Orthorhombic Al4Sb3Bi from first principles

This crystal was derived from In4Sb3Bi (Pmm2; itself made from InSb by substitution) by replacing In by Al.

The geometry is from PBEsol (VASP, 450 eV cutoff) under symmetry constraints. Values from the machine-learned potential MACE-MPA-0 follow a separate relaxation.

Computing times, on virtual CPUs of a shared server
Method | k-points | One run
PBEsol (VASP) | 9×4×6 | 3 min on 1 CPU
MACE-MPA-0 | n/a | under 1 s on 1 CPU
One run is the wall time to compute the 8-atom cell from scratch, at fixed geometry with those k-points, plus any analysis of its bands, orbitals and charges, which differs between methods.

Spin-orbit coupling is left out of the properties listed below, though the crystal holds Bi.

Orthorhombic, Pmm2 (No. 25), with a = 4.392 Å, b = 8.787 Å, c = 6.211 Å
Al 1a (0, 0, 0.997), 2h (1/2, 0.245, 0.497), 1b (0, 1/2, 0.009)
Sb 1c (1/2, 0, 0.751), 2g (0, 0.247, 0.250)
Bi 1d (1/2, 1/2, 0.749)

Band gap (eV): PBEsol gives 0.90
Formation energy (eV/atom): PBEsol gives −0.056, MACE-MPA-0 gives −0.105
Volume per atom (Å³): PBEsol gives 29.96, MACE-MPA-0 gives 30.67
Bulk modulus (GPa): MACE-MPA-0 gives 52
Harmonic-mean hole mass (m_e): PBEsol gives 0.13

In PBEsol the gap is nearly direct; the valence edge is mainly Sb p and Bi p.

At 0 K, MACE-MPA-0 finds no imaginary vibration in a supercell of 32 atoms.